Crystal record: Co3Ni3GeSi2 (Pm)

Co3Ni3GeSi2 was modelled from Pd3Ni3GeSi2 (Pm; itself made from Pd2Si by substitution) by replacing Pd by Co.

Method
Structure relaxed by PBEsol in the program VASP. Relaxed separately: the machine-learned potential MACE-MPA-0.

Computing times, on virtual CPUs of a shared server
Method | k-points | One run
PBEsol (VASP) | 6×10×6 | 2.8 min on 8 CPUs
MACE-MPA-0 | n/a | under 1 s on 1 CPU
One run is the wall time to compute the 9-atom cell from scratch, at fixed geometry with those k-points, plus any analysis of its bands, orbitals and charges, which differs between methods.

The density of states is a broadened average over interpolated bands, and can be 20% or more from the value at the Fermi level itself. The spins were started parallel, and another order may lie lower.

Structure
data_Co3Ni3GeSi2
_symmetry_space_group_name_H-M 'Pm'
_symmetry_Int_Tables_number 6
_cell_length_a 5.851
_cell_length_b 3.348
_cell_length_c 5.912
_cell_angle_alpha 90
_cell_angle_beta 119.58
_cell_angle_gamma 90
loop_
_atom_site_label
_atom_site_fract_x
_atom_site_fract_y
_atom_site_fract_z
Si1 0.3289 0 0.6652
Si2 0.0072 0.5 0.0007
Ni1 0.0003 0 0.2526
Ni2 0.7472 0 0.7502
Ni3 0.5871 0.5 0.9743
Ge1 0.6631 0 0.335
Co1 0.2522 0 0.9981
Co2 0.0249 0.5 0.6093
Co3 0.3893 0.5 0.4146

Properties
Property | Method and value
Formation energy (eV/atom) | PBEsol gives −0.405, MACE-MPA-0 gives −0.371
Spin moment per atom (μB) | PBEsol gives 0.18
Volume per atom (Å³) | PBEsol gives 11.19, MACE-MPA-0 gives 11.47
Bulk modulus (GPa) | MACE-MPA-0 gives 184
Density of states at E_F (states/eV per atom) | PBEsol gives 0.87

It has no band gap in PBEsol, and the states at the Fermi level are mainly Co d and Ni d.

Stability
At 0 K, MACE-MPA-0 finds no imaginary vibration in a supercell of 18 atoms.